Relaxed structures: La2Ni2Ga

One point defect at a time was put into La2Ni2Ga: Ni vacancy; Ni-on-Ga antisite; La vacancy. The perfect cell has 30 atoms. Its lattice was held, and the atoms relaxed.

La2Ni2Ga (Cmmm), relaxed in PBEsol:
{"group": "Cmmm", "cell": {"a": 3.929, "b": 13.607, "c": 3.859}, "sites": [["Ga", "2c", 0, 0.5, 0.5], ["La", "4i", 0, 0.1311, 0], ["Ni", "4j", 0, 0.3072, 0.5]]}

La2Ni2Ga (Cmmm), relaxed in r2SCAN+rVV10:
{"group": "Cmmm", "cell": {"a": 3.935, "b": 13.816, "c": 3.892}, "sites": [["Ga", "2c", 0, 0.5, 0.5], ["La", "4i", 0, 0.1293, 0], ["Ni", "4j", 0, 0.3046, 0.5]]}

A neutral Ni vacancy in La2Ni2Ga (Cmmm), 30-atom cell, relaxed in r2SCAN:
29
Lattice="-3.9493 0 7.8194 5.924 -6.9656 0 5.924 6.9656 0" pbc="T T T"
La 5.922 5.157 0.022
La 7.914 1.821 0.053
Ni 5.877 -2.687 1.939
Ga 5.936 -0.033 1.931
Ni 4.074 -4.384 1.953
Ga 9.861 -0.033 1.979
Ga 1.975 0.206 1.955
Ni 5.8 2.581 1.957
Ni 1.975 2.77 1.955
Ni 3.996 4.278 1.971
La 0.02 -1.805 3.914
La 3.951 -1.808 3.888
La 7.885 -1.823 3.933
La -0.002 1.805 3.922
La 3.954 1.792 3.946
La 7.884 1.821 3.857
Ni 3.923 -4.234 5.811
Ni 1.967 -2.71 5.814
Ga -1.992 -0.011 5.821
Ni 5.924 -2.728 5.865
Ga 1.992 -0.011 5.908
Ga 5.924 -0.013 5.865
Ni 2.001 2.731 5.918
Ni 5.924 2.747 5.865
Ni 3.957 4.256 5.915
La 1.97 -5.173 7.783
La -0.02 -1.805 7.815
La 3.963 -1.823 7.796
La 0.002 1.805 7.808

A neutral Ni vacancy in La2Ni2Ga (Cmmm), 30-atom cell, relaxed in PBEsol:
29
Lattice="-3.9285 0 7.7189 5.8928 -6.8034 0 5.8928 6.8034 0" pbc="T T T"
La 3.902 -1.785 0.004
La 7.871 1.795 0.043
La 5.902 5.013 0.025
Ni 4.008 -4.269 1.93
Ni 5.853 -2.6 1.915
Ga 5.9 -0.032 1.909
Ga 1.964 0.178 1.93
Ni 5.813 2.535 1.93
Ni 1.964 2.702 1.93
Ni 3.969 4.203 1.945
Ga 9.814 -0.032 1.95
La 3.92 -1.79 3.834
La 7.843 1.795 3.816
La 0.027 -1.785 3.855
La 7.849 -1.795 3.886
La 0.002 1.786 3.867
La 3.933 1.766 3.884
Ni 3.905 -4.181 5.745
Ni 1.951 -2.617 5.755
Ni 5.893 -2.631 5.789
Ga -1.97 -0.006 5.751
Ga 1.97 -0.006 5.827
Ga 5.893 -0.012 5.789
Ni 1.988 2.622 5.834
Ni 5.893 2.628 5.789
Ni 3.942 4.187 5.823
La 1.959 -5.037 7.694
La 3.937 -1.795 7.693
La -0.002 1.786 7.711

A neutral Ni vacancy in La2Ni2Ga (Cmmm), 30-atom cell, relaxed in r2SCAN+rVV10:
29
Lattice="-3.9354 0 7.7848 5.9031 -6.9078 0 5.9031 6.9078 0" pbc="T T T"
La 3.907 -1.791 0.002
La 5.908 5.114 0.029
La 7.887 1.811 0.055
Ni 4.049 -4.343 1.945
Ni 5.861 -2.659 1.928
Ga 5.915 -0.033 1.92
Ga 1.968 0.194 1.946
Ni 5.79 2.564 1.948
Ni 1.968 2.747 1.946
Ga 9.827 -0.033 1.972
Ni 3.977 4.249 1.964
La 7.855 1.811 3.838
La 0.029 -1.791 3.891
La 3.93 -1.794 3.863
La 7.857 -1.808 3.918
La 0 1.791 3.903
La 3.94 1.775 3.928
Ni 3.91 -4.212 5.786
Ni 1.959 -2.679 5.793
Ni 5.903 -2.697 5.839
Ga -1.983 -0.01 5.791
Ga 5.903 -0.013 5.839
Ni 5.903 2.71 5.839
Ga 1.983 -0.01 5.886
Ni 1.993 2.696 5.892
Ni 3.944 4.228 5.884
La 1.963 -5.133 7.75
La 3.949 -1.808 7.759
La 0 1.791 7.774

A neutral Ni-on-Ga antisite in La2Ni2Ga (Cmmm), 30-atom cell, relaxed in r2SCAN:
{"group": "C2/m", "cell": {"a": 11.848, "b": 13.931, "c": 8.76, "beta": 116.8}, "sites": [["Ga", "2a", 0, 0, 0], ["Ga", "4i", 0.1613, 0, 0.5031], ["Ga", "4i", 0.1698, 0.5, 0.0075], ["La", "8j", 0.0821, 0.3729, 0.2546], ["La", "8j", 0.0832, 0.1323, 0.7525], ["La", "8j", 0.2464, 0.3738, 0.7447], ["Ni", "2d", 0, 0.5, 0.5], ["Ni", "4g", 0, 0.1983, 0], ["Ni", "4h", 0, 0.3056, 0.5], ["Ni", "8j", 0.1671, 0.3049, 0.0021], ["Ni", "8j", 0.1673, 0.1951, 0.5012]]}

A neutral Ni-on-Ga antisite in La2Ni2Ga (Cmmm), 30-atom cell, relaxed in PBEsol:
{"group": "C2/m", "cell": {"a": 11.786, "b": 13.607, "c": 8.661, "beta": 116.97}, "sites": [["Ga", "2a", 0, 0, 0], ["Ga", "4i", 0.1602, 0, 0.5039], ["Ga", "4i", 0.1709, 0.5, 0.0095], ["La", "8j", 0.0821, 0.3723, 0.2545], ["La", "8j", 0.0828, 0.1339, 0.7521], ["La", "8j", 0.2466, 0.3733, 0.7448], ["Ni", "2d", 0, 0.5, 0.5], ["Ni", "4g", 0, 0.1953, 0], ["Ni", "4h", 0, 0.3092, 0.5], ["Ni", "8j", 0.1671, 0.3072, 0.0025], ["Ni", "8j", 0.1671, 0.1931, 0.5014]]}

A neutral Ni-on-Ga antisite in La2Ni2Ga (Cmmm), 30-atom cell, relaxed in r2SCAN+rVV10:
{"group": "C2/m", "cell": {"a": 11.806, "b": 13.816, "c": 8.723, "beta": 116.82}, "sites": [["Ga", "2a", 0, 0, 0], ["Ga", "4i", 0.1609, 0, 0.5032], ["Ga", "4i", 0.1699, 0.5, 0.0078], ["La", "8j", 0.0821, 0.3732, 0.2547], ["La", "8j", 0.0832, 0.1324, 0.7526], ["La", "8j", 0.2464, 0.3743, 0.7446], ["Ni", "2d", 0, 0.5, 0.5], ["Ni", "4g", 0, 0.1976, 0], ["Ni", "4h", 0, 0.3063, 0.5], ["Ni", "8j", 0.1671, 0.3055, 0.0023], ["Ni", "8j", 0.1673, 0.1946, 0.5013]]}

A neutral La vacancy in La2Ni2Ga (Cmmm), 30-atom cell, relaxed in r2SCAN:
{"group": "C2", "cell": {"a": 11.848, "b": 13.931, "c": 8.76, "beta": 116.8}, "sites": [["Ga", "4c", 0.0796, 0.8329, 0.2527], ["Ga", "4c", 0.0897, 0.3338, 0.7421], ["Ga", "4c", 0.2347, 0.8333, 0.7465], ["La", "2a", 0, 0.2331, 0], ["La", "2b", 0, 0.6964, 0.5], ["La", "2b", 0, 0.9703, 0.5], ["La", "4c", 0.1583, 0.6924, 0.9993], ["La", "4c", 0.1661, 0.463, 0.4891], ["La", "4c", 0.167, 0.9655, 0.004], ["La", "4c", 0.1706, 0.2004, 0.5004], ["Ni", "4c", 0.0804, 0.0383, 0.2445], ["Ni", "4c", 0.0841, 0.633, 0.2553], ["Ni", "4c", 0.0845, 0.5182, 0.7497], ["Ni", "4c", 0.0875, 0.145, 0.758], ["Ni", "4c", 0.2494, 0.5215, 0.2462], ["Ni", "4c", 0.25, 0.1405, 0.243]]}

A neutral La vacancy in La2Ni2Ga (Cmmm), 30-atom cell, relaxed in PBEsol:
{"group": "C2", "cell": {"a": 11.786, "b": 13.607, "c": 8.661, "beta": 116.97}, "sites": [["Ga", "4c", 0.081, 0.8336, 0.2534], ["Ga", "4c", 0.09, 0.3336, 0.7429], ["Ga", "4c", 0.2359, 0.833, 0.7462], ["La", "2a", 0, 0.2303, 0], ["La", "2b", 0, 0.6968, 0.5], ["La", "2b", 0, 0.9709, 0.5], ["La", "4c", 0.1576, 0.6919, 0.9989], ["La", "4c", 0.1658, 0.4641, 0.4906], ["La", "4c", 0.1661, 0.966, 0.0031], ["La", "4c", 0.1693, 0.1999, 0.4995], ["Ni", "4c", 0.0814, 0.033, 0.2457], ["Ni", "4c", 0.0839, 0.5189, 0.7514], ["Ni", "4c", 0.0851, 0.6372, 0.2565], ["Ni", "4c", 0.0875, 0.145, 0.7586], ["Ni", "4c", 0.2473, 0.5208, 0.2441], ["Ni", "4c", 0.2494, 0.1419, 0.2427]]}

A neutral La vacancy in La2Ni2Ga (Cmmm), 30-atom cell, relaxed in r2SCAN+rVV10:
{"group": "C2", "cell": {"a": 11.806, "b": 13.816, "c": 8.723, "beta": 116.82}, "sites": [["Ga", "4c", 0.0798, 0.8331, 0.253], ["Ga", "4c", 0.0898, 0.3336, 0.7421], ["Ga", "4c", 0.2347, 0.8331, 0.7465], ["La", "2a", 0, 0.2346, 0], ["La", "2b", 0, 0.6965, 0.5], ["La", "2b", 0, 0.9706, 0.5], ["La", "4c", 0.1581, 0.6926, 0.9995], ["La", "4c", 0.166, 0.463, 0.489], ["La", "4c", 0.1669, 0.9655, 0.0039], ["La", "4c", 0.1704, 0.2004, 0.5002], ["Ni", "4c", 0.0807, 0.0372, 0.2447], ["Ni", "4c", 0.0839, 0.5178, 0.7519], ["Ni", "4c", 0.084, 0.6341, 0.2547], ["Ni", "4c", 0.0878, 0.145, 0.7585], ["Ni", "4c", 0.2469, 0.5205, 0.2436], ["Ni", "4c", 0.2499, 0.141, 0.2425]]}
